Relaxed structures: ZrTiNbN3

In ZrTiNbN3, every Ti atom was replaced by Si, V, Mo or Hf. Each began in the structure of ZrTiNbN3, and the atoms and the lattice relaxed within its symmetry.

ZrTiNbN3 (P3m1), relaxed in r2SCAN (our DFT code):
{"group": "P3m1", "cell": {"a": 3.122, "c": 7.642}, "sites": [["N", "1a", 0, 0, 0.489], ["N", "1b", "1/3", "2/3", 0.8275], ["N", "1c", "2/3", "1/3", 0.181], ["Nb", "1c", "2/3", "1/3", 0.6586], ["Ti", "1b", "1/3", "2/3", 0.3408], ["Zr", "1a", 0, 0, 0.0031]]}

ZrTiNbN3 (P3m1), relaxed in vdW-DF3-opt1 (Quantum ESPRESSO):
{"group": "P3m1", "cell": {"a": 3.11, "c": 7.629}, "sites": [["N", "1a", 0, 0, 0.4889], ["N", "1b", "1/3", "2/3", 0.8262], ["N", "1c", "2/3", "1/3", 0.183], ["Nb", "1c", "2/3", "1/3", 0.6584], ["Ti", "1b", "1/3", "2/3", 0.3399], ["Zr", "1a", 0, 0, 0.0036]]}

ZrTiNbN3 (P3m1), relaxed in HSE06 (our DFT code):
{"group": "P3m1", "cell": {"a": 3.104, "c": 7.588}, "sites": [["N", "1a", 0, 0, 0.4881], ["N", "1b", "1/3", "2/3", 0.8277], ["N", "1c", "2/3", "1/3", 0.1814], ["Nb", "1c", "2/3", "1/3", 0.6587], ["Ti", "1b", "1/3", "2/3", 0.3417], ["Zr", "1a", 0, 0, 0.0024]]}

ZrTiNbN3 (P3m1), relaxed in HSE12s (our DFT code):
{"group": "P3m1", "cell": {"a": 3.095, "c": 7.575}, "sites": [["N", "1a", 0, 0, 0.4875], ["N", "1b", "1/3", "2/3", 0.8278], ["N", "1c", "2/3", "1/3", 0.182], ["Nb", "1c", "2/3", "1/3", 0.6589], ["Ti", "1b", "1/3", "2/3", 0.3416], ["Zr", "1a", 0, 0, 0.0023]]}

ZrSiNbN3 (P3m1), relaxed in PBEsol (our DFT code):
{"group": "P3m1", "cell": {"a": 2.893, "c": 8.227}, "sites": [["N", "1a", 0, 0, 0.4591], ["N", "1b", "1/3", "2/3", 0.8252], ["N", "1c", "2/3", "1/3", 0.2141], ["Nb", "1c", "2/3", "1/3", 0.6621], ["Si", "1b", "1/3", "2/3", 0.3345], ["Zr", "1a", 0, 0, 0.0051]]}

ZrSiNbN3 (P3m1), relaxed in vdW-DF3-opt1 (Quantum ESPRESSO):
{"group": "P3m1", "cell": {"a": 2.904, "c": 8.288}, "sites": [["N", "1a", 0, 0, 0.4589], ["N", "1b", "1/3", "2/3", 0.8249], ["N", "1c", "2/3", "1/3", 0.2145], ["Nb", "1c", "2/3", "1/3", 0.6619], ["Si", "1b", "1/3", "2/3", 0.3346], ["Zr", "1a", 0, 0, 0.0051]]}

ZrSiNbN3 (P3m1), relaxed in HSE06 (our DFT code):
{"group": "P3m1", "cell": {"a": 2.886, "c": 8.253}, "sites": [["N", "1a", 0, 0, 0.4578], ["N", "1b", "1/3", "2/3", 0.8248], ["N", "1c", "2/3", "1/3", 0.2155], ["Nb", "1c", "2/3", "1/3", 0.6622], ["Si", "1b", "1/3", "2/3", 0.3346], ["Zr", "1a", 0, 0, 0.0052]]}

ZrSiNbN3 (P3m1), relaxed in HSE12s (our DFT code):
{"group": "P3m1", "cell": {"a": 2.878, "c": 8.223}, "sites": [["N", "1a", 0, 0, 0.4574], ["N", "1b", "1/3", "2/3", 0.825], ["N", "1c", "2/3", "1/3", 0.2156], ["Nb", "1c", "2/3", "1/3", 0.6621], ["Si", "1b", "1/3", "2/3", 0.3346], ["Zr", "1a", 0, 0, 0.0053]]}

ZrVNbN3 (P3m1), unstable to distortion according to a learned potential, relaxed in PBEsol (our DFT code):
{"group": "P3m1", "cell": {"a": 3.08, "c": 7.467}, "sites": [["N", "1a", 0, 0, 0.4852], ["N", "1b", "1/3", "2/3", 0.8256], ["N", "1c", "2/3", "1/3", 0.1887], ["Nb", "1c", "2/3", "1/3", 0.6558], ["V", "1b", "1/3", "2/3", 0.3369], ["Zr", "1a", 0, 0, 0.0079]]}

ZrVNbN3 (P3m1), unstable to distortion according to a learned potential, relaxed in vdW-DF3-opt1 (Quantum ESPRESSO):
{"group": "P3m1", "cell": {"a": 3.093, "c": 7.5}, "sites": [["N", "1a", 0, 0, 0.4847], ["N", "1b", "1/3", "2/3", 0.8254], ["N", "1c", "2/3", "1/3", 0.1892], ["Nb", "1c", "2/3", "1/3", 0.6554], ["V", "1b", "1/3", "2/3", 0.3372], ["Zr", "1a", 0, 0, 0.0081]]}

ZrVNbN3 (P3m1), unstable to distortion according to a learned potential, relaxed in HSE06 (our DFT code):
{"group": "P3m1", "cell": {"a": 3.087, "c": 7.452}, "sites": [["N", "1a", 0, 0, 0.4864], ["N", "1b", "1/3", "2/3", 0.8261], ["N", "1c", "2/3", "1/3", 0.1865], ["Nb", "1c", "2/3", "1/3", 0.6547], ["V", "1b", "1/3", "2/3", 0.338], ["Zr", "1a", 0, 0, 0.0084]]}

ZrVNbN3 (P3m1), unstable to distortion according to a learned potential, relaxed in HSE12s (our DFT code) (doubtful: the run may have ended in a false, metastable or unconverged electronic or spin state):
{"group": "P3m1", "cell": {"a": 3.096, "c": 7.422}, "sites": [["N", "1a", 0, 0, 0.488], ["N", "1b", "1/3", "2/3", 0.8269], ["N", "1c", "2/3", "1/3", 0.1842], ["Nb", "1c", "2/3", "1/3", 0.6582], ["V", "1b", "1/3", "2/3", 0.3378], ["Zr", "1a", 0, 0, 0.0049]]}

ZrMoNbN3 (P3m1), unstable to distortion according to a learned potential, relaxed in PBEsol (our DFT code):
{"group": "P3m1", "cell": {"a": 3.118, "c": 7.605}, "sites": [["Mo", "1b", "1/3", "2/3", 0.3315], ["N", "1a", 0, 0, 0.498], ["N", "1b", "1/3", "2/3", 0.8277], ["N", "1c", "2/3", "1/3", 0.1772], ["Nb", "1c", "2/3", "1/3", 0.6641], ["Zr", "1a", 0, 0, 0.0014]]}

ZrMoNbN3 (P3m1), unstable to distortion according to a learned potential, relaxed in vdW-DF3-opt1 (Quantum ESPRESSO):
{"group": "P3m1", "cell": {"a": 3.134, "c": 7.637}, "sites": [["Mo", "1b", "1/3", "2/3", 0.3319], ["N", "1a", 0, 0, 0.4981], ["N", "1b", "1/3", "2/3", 0.8275], ["N", "1c", "2/3", "1/3", 0.1772], ["Nb", "1c", "2/3", "1/3", 0.6639], ["Zr", "1a", 0, 0, 0.0014]]}

ZrMoNbN3 (P3m1), unstable to distortion according to a learned potential, relaxed in HSE06 (our DFT code):
{"group": "P3m1", "cell": {"a": 3.113, "c": 7.644}, "sites": [["Mo", "1b", "1/3", "2/3", 0.3299], ["N", "1a", 0, 0, 0.4997], ["N", "1b", "1/3", "2/3", 0.8294], ["N", "1c", "2/3", "1/3", 0.1741], ["Nb", "1c", "2/3", "1/3", 0.6653], ["Zr", "1a", 0, 0, 0.0015]]}

ZrMoNbN3 (P3m1), unstable to distortion according to a learned potential, relaxed in HSE12s (our DFT code):
{"group": "P3m1", "cell": {"a": 3.112, "c": 7.596}, "sites": [["Mo", "1b", "1/3", "2/3", 0.3309], ["N", "1a", 0, 0, 0.5005], ["N", "1b", "1/3", "2/3", 0.8287], ["N", "1c", "2/3", "1/3", 0.1739], ["Nb", "1c", "2/3", "1/3", 0.6635], ["Zr", "1a", 0, 0, 0.0024]]}

ZrHfNbN3 (P3m1), relaxed in vdW-DF3-opt1 (Quantum ESPRESSO):
{"group": "P3m1", "cell": {"a": 3.183, "c": 7.764}, "sites": [["Hf", "1b", "1/3", "2/3", 0.3394], ["N", "1a", 0, 0, 0.4992], ["N", "1b", "1/3", "2/3", 0.8272], ["N", "1c", "2/3", "1/3", 0.173], ["Nb", "1c", "2/3", "1/3", 0.6671], ["Zr", "1a", 0, 0, 0.9941]]}

ZrHfNbN3 (P3m1), relaxed in HSE06 (our DFT code):
{"group": "P3m1", "cell": {"a": 3.181, "c": 7.74}, "sites": [["Hf", "1b", "1/3", "2/3", 0.34], ["N", "1a", 0, 0, 0.4995], ["N", "1b", "1/3", "2/3", 0.8288], ["N", "1c", "2/3", "1/3", 0.1714], ["Nb", "1c", "2/3", "1/3", 0.6678], ["Zr", "1a", 0, 0, 0.9925]]}

ZrHfNbN3 (P3m1), relaxed in HSE12s (our DFT code):
{"group": "P3m1", "cell": {"a": 3.175, "c": 7.724}, "sites": [["Hf", "1b", "1/3", "2/3", 0.34], ["N", "1a", 0, 0, 0.4996], ["N", "1b", "1/3", "2/3", 0.8289], ["N", "1c", "2/3", "1/3", 0.1712], ["Nb", "1c", "2/3", "1/3", 0.6678], ["Zr", "1a", 0, 0, 0.9924]]}

ZrVNbN3 (P3m1), held on the lattice of ZrTiNbN3, relaxed in r2SCAN (our DFT code):
{"group": "P3m1", "cell": {"a": 3.122, "c": 7.642}, "sites": [["N", "1a", 0, 0, 0.487], ["N", "1b", "1/3", "2/3", 0.8271], ["N", "1c", "2/3", "1/3", 0.1857], ["Nb", "1c", "2/3", "1/3", 0.6562], ["V", "1b", "1/3", "2/3", 0.3359], ["Zr", "1a", 0, 0, 0.0081]]}

ZrVNbN3 (P3m1), held on the lattice of ZrTiNbN3, relaxed in PBEsol (our DFT code):
{"group": "P3m1", "cell": {"a": 3.099, "c": 7.592}, "sites": [["N", "1a", 0, 0, 0.486], ["N", "1b", "1/3", "2/3", 0.826], ["N", "1c", "2/3", "1/3", 0.188], ["Nb", "1c", "2/3", "1/3", 0.6564], ["V", "1b", "1/3", "2/3", 0.3358], ["Zr", "1a", 0, 0, 0.0078]]}

ZrVNbN3 (P3m1), held on the lattice of ZrTiNbN3, relaxed in vdW-DF3-opt1 (Quantum ESPRESSO):
{"group": "P3m1", "cell": {"a": 3.109, "c": 7.63}, "sites": [["N", "1a", 0, 0, 0.4854], ["N", "1b", "1/3", "2/3", 0.826], ["N", "1c", "2/3", "1/3", 0.1886], ["Nb", "1c", "2/3", "1/3", 0.6561], ["V", "1b", "1/3", "2/3", 0.3359], ["Zr", "1a", 0, 0, 0.008]]}

ZrVNbN3 (P3m1), held on the lattice of ZrTiNbN3, relaxed in HSE06 (our DFT code):
{"group": "P3m1", "cell": {"a": 3.104, "c": 7.587}, "sites": [["N", "1a", 0, 0, 0.4874], ["N", "1b", "1/3", "2/3", 0.8268], ["N", "1c", "2/3", "1/3", 0.1854], ["Nb", "1c", "2/3", "1/3", 0.6551], ["V", "1b", "1/3", "2/3", 0.3368], ["Zr", "1a", 0, 0, 0.0084]]}
